Relaxed structures: CaMnO3

Films of CaMnO3 with (100) faces were cut to different thicknesses. Each has the bulk's composition, and bare surfaces. Indices refer to the conventional cell of the ordered crystal (Pnma). The in-plane lattice was held at the bulk's, and all atoms relaxed.

CaMnO3 (Pnma), spin-polarized, not the ground state, relaxed in PBEsol (Quantum ESPRESSO):
{"group": "Pnma", "cell": {"a": 5.279, "b": 7.402, "c": 5.217}, "sites": [["Ca", "4c", 0.0441, 0.25, 0.991], ["Mn", "4b", 0, 0, 0.5], ["O", "4c", 0.0144, 0.75, 0.5743], ["O", "8d", 0.2096, 0.5385, 0.2085]]}

The (100) surface of CaMnO3 (Pnma), 5.3 Å film, spin-polarized, not the ground state, relaxed in PBEsol (Quantum ESPRESSO):
20
Lattice="7.402 0 0 0 5.2173 0 0 0 17.8525" pbc="T T F"
O 3.84 1.512 6.649
O 7.263 1.512 6.649
Ca 1.85 2.475 7.236
O 5.551 4.908 7.594
O 1.85 0.228 7.707
Ca 5.551 2.608 7.726
Mn 3.766 0.206 7.77
Mn 7.337 0.206 7.77
O 0.226 3.607 8.491
O 3.475 3.607 8.491
O 3.927 0.999 9.362
O 7.176 0.999 9.362
Ca 1.85 0 10.127
Mn 0.065 2.815 10.083
Mn 3.636 2.815 10.083
O 5.551 2.837 10.146
O 1.85 2.299 10.258
Ca 5.551 5.084 10.616
O 0.139 4.12 11.204
O 3.562 4.12 11.204

The (100) surface of CaMnO3 (Pnma), 7.9 Å film, spin-polarized, not the ground state, relaxed in PBEsol (Quantum ESPRESSO):
30
Lattice="7.402 0 0 0 5.2173 0 0 0 20.4919" pbc="T T F"
O 3.834 1.59 6.644
O 7.269 1.59 6.644
Ca 1.85 2.561 7.384
O 5.551 4.905 7.396
O 1.85 0.158 7.552
Mn 3.787 0.208 7.656
Mn 7.315 0.208 7.656
Ca 5.551 2.668 7.805
O 0.215 3.636 8.653
O 3.486 3.636 8.653
O 3.988 1.021 9.236
O 7.115 1.021 9.236
Ca 1.85 5.112 9.877
Mn 0 2.609 10.246
Mn 3.701 2.609 10.246
O 5.551 3.005 10.23
O 1.85 2.212 10.262
Ca 5.551 0.105 10.615
O 0.287 4.197 11.256
O 3.414 4.197 11.256
O 3.916 1.581 11.839
O 7.187 1.581 11.839
Ca 1.85 2.549 12.687
Mn 0.087 5.01 12.836
Mn 3.614 5.01 12.836
O 5.551 5.059 12.94
O 1.85 0.313 13.095
Ca 5.551 2.657 13.107
O 0.133 3.628 13.848
O 3.568 3.628 13.848

The (100) surface of CaMnO3 (Pnma), 10.6 Å film, spin-polarized, not the ground state, relaxed in PBEsol (Quantum ESPRESSO):
40
Lattice="7.402 0 0 0 5.2173 0 0 0 23.1312" pbc="T T F"
O 3.822 1.568 6.631
O 7.281 1.568 6.631
Ca 1.85 2.524 7.382
O 5.551 4.898 7.414
O 1.85 0.142 7.578
Mn 3.779 0.2 7.665
Mn 7.324 0.2 7.665
Ca 5.551 2.64 7.754
O 0.218 3.632 8.635
O 3.483 3.632 8.635
O 3.974 1.013 9.23
O 7.129 1.013 9.23
Ca 1.85 5.121 9.963
O 5.551 2.986 10.135
O 1.85 2.217 10.222
Mn 0.002 2.666 10.195
Mn 3.699 2.666 10.195
Ca 5.551 0.026 10.585
O 0.283 4.121 11.318
O 3.418 4.121 11.318
O 3.984 1.512 11.813
O 7.119 1.512 11.813
Ca 1.85 2.635 12.546
Mn 3.703 0.057 12.936
Mn 7.4 0.057 12.936
O 5.551 4.826 12.909
O 1.85 0.378 12.996
Ca 5.551 2.513 13.168
O 0.273 3.622 13.902
O 3.428 3.622 13.902
O 3.919 1.023 14.496
O 7.184 1.023 14.496
Ca 1.85 0.031 15.378
Mn 0.078 2.809 15.466
Mn 3.623 2.809 15.466
O 5.551 2.751 15.553
O 1.85 2.289 15.717
Ca 5.551 5.133 15.75
O 0.121 4.177 16.5
O 3.58 4.177 16.5
